Relaxed structures: WRu2Ni3Al4

A uniaxial stress strained WRu2Ni3Al4 along [110]. Positive strain is tensile. The atoms and the rest of the lattice relaxed, so that the only stress is the imposed one.

WRu2Ni3Al4 (P4mm), +1% uniaxial strain along [110], relaxed in r2SCAN (VASP):
{"group": "Cmm2", "cell": {"a": 4.147, "b": 4.185, "c": 14.705}, "sites": [["Al", "2b", 0, 0.5, 0.1], ["Al", "2b", 0, 0.5, 0.2912], ["Al", "2b", 0, 0.5, 0.4878], ["Al", "2b", 0, 0.5, 0.9101], ["Ni", "2a", 0, 0, 0.0084], ["Ni", "2a", 0, 0, 0.1928], ["Ni", "2a", 0, 0, 0.8194], ["Ru", "2a", 0, 0, 0.3883], ["Ru", "2a", 0, 0, 0.5966], ["W", "2b", 0, 0.5, 0.7054]]}

WRu2Ni3Al4 (P4mm), +1% uniaxial strain along [110], relaxed in PBEsol (VASP):
{"group": "Cmm2", "cell": {"a": 4.133, "b": 4.171, "c": 14.718}, "sites": [["Al", "2b", 0, 0.5, 0.0998], ["Al", "2b", 0, 0.5, 0.291], ["Al", "2b", 0, 0.5, 0.4886], ["Al", "2b", 0, 0.5, 0.9099], ["Ni", "2a", 0, 0, 0.008], ["Ni", "2a", 0, 0, 0.193], ["Ni", "2a", 0, 0, 0.8189], ["Ru", "2a", 0, 0, 0.3887], ["Ru", "2a", 0, 0, 0.5966], ["W", "2b", 0, 0.5, 0.7054]]}

WRu2Ni3Al4 (P4mm), +2% uniaxial strain along [110], relaxed in r2SCAN (VASP):
{"group": "Cmm2", "cell": {"a": 4.151, "b": 4.226, "c": 14.62}, "sites": [["Al", "2b", 0, 0.5, 0.0999], ["Al", "2b", 0, 0.5, 0.2916], ["Al", "2b", 0, 0.5, 0.4877], ["Al", "2b", 0, 0.5, 0.9095], ["Ni", "2a", 0, 0, 0.0082], ["Ni", "2a", 0, 0, 0.1928], ["Ni", "2a", 0, 0, 0.819], ["Ru", "2a", 0, 0, 0.3887], ["Ru", "2a", 0, 0, 0.5973], ["W", "2b", 0, 0.5, 0.7053]]}

WRu2Ni3Al4 (P4mm), +2% uniaxial strain along [110], relaxed in PBEsol (VASP):
{"group": "Cmm2", "cell": {"a": 4.136, "b": 4.212, "c": 14.633}, "sites": [["Al", "2b", 0, 0.5, 0.0998], ["Al", "2b", 0, 0.5, 0.2913], ["Al", "2b", 0, 0.5, 0.4886], ["Al", "2b", 0, 0.5, 0.9093], ["Ni", "2a", 0, 0, 0.0079], ["Ni", "2a", 0, 0, 0.193], ["Ni", "2a", 0, 0, 0.8185], ["Ru", "2a", 0, 0, 0.389], ["Ru", "2a", 0, 0, 0.5972], ["W", "2b", 0, 0.5, 0.7053]]}

WRu2Ni3Al4 (P4mm), +3% uniaxial strain along [110], relaxed in r2SCAN (VASP):
{"group": "Cmm2", "cell": {"a": 4.153, "b": 4.268, "c": 14.547}, "sites": [["Al", "2b", 0, 0.5, 0.0999], ["Al", "2b", 0, 0.5, 0.2919], ["Al", "2b", 0, 0.5, 0.4877], ["Al", "2b", 0, 0.5, 0.909], ["Ni", "2a", 0, 0, 0.008], ["Ni", "2a", 0, 0, 0.1928], ["Ni", "2a", 0, 0, 0.8186], ["Ru", "2a", 0, 0, 0.389], ["Ru", "2a", 0, 0, 0.5978], ["W", "2b", 0, 0.5, 0.7053]]}

WRu2Ni3Al4 (P4mm), +3% uniaxial strain along [110], relaxed in PBEsol (VASP):
{"group": "Cmm2", "cell": {"a": 4.139, "b": 4.253, "c": 14.551}, "sites": [["Al", "2b", 0, 0.5, 0.0998], ["Al", "2b", 0, 0.5, 0.2917], ["Al", "2b", 0, 0.5, 0.4885], ["Al", "2b", 0, 0.5, 0.9088], ["Ni", "2a", 0, 0, 0.0077], ["Ni", "2a", 0, 0, 0.193], ["Ni", "2a", 0, 0, 0.8181], ["Ru", "2a", 0, 0, 0.3894], ["Ru", "2a", 0, 0, 0.5978], ["W", "2b", 0, 0.5, 0.7052]]}

WRu2Ni3Al4 (P4mm), +3% uniaxial strain along [110], other dimensions held, relaxed in r2SCAN (VASP):
{"group": "Cmm2", "cell": {"a": 4.143, "b": 4.268, "c": 14.795}, "sites": [["Al", "2b", 0, 0.5, 0.1001], ["Al", "2b", 0, 0.5, 0.2922], ["Al", "2b", 0, 0.5, 0.4877], ["Al", "2b", 0, 0.5, 0.9092], ["Ni", "2a", 0, 0, 0.0083], ["Ni", "2a", 0, 0, 0.1931], ["Ni", "2a", 0, 0, 0.8181], ["Ru", "2a", 0, 0, 0.389], ["Ru", "2a", 0, 0, 0.5975], ["W", "2b", 0, 0.5, 0.7048]]}

WRu2Ni3Al4 (P4mm), +3% uniaxial strain along [110], other dimensions held, relaxed in PBEsol (VASP):
{"group": "Cmm2", "cell": {"a": 4.13, "b": 4.253, "c": 14.804}, "sites": [["Al", "2b", 0, 0.5, 0.0999], ["Al", "2b", 0, 0.5, 0.292], ["Al", "2b", 0, 0.5, 0.4887], ["Al", "2b", 0, 0.5, 0.909], ["Ni", "2a", 0, 0, 0.0079], ["Ni", "2a", 0, 0, 0.1934], ["Ni", "2a", 0, 0, 0.8175], ["Ru", "2a", 0, 0, 0.3894], ["Ru", "2a", 0, 0, 0.5975], ["W", "2b", 0, 0.5, 0.7048]]}
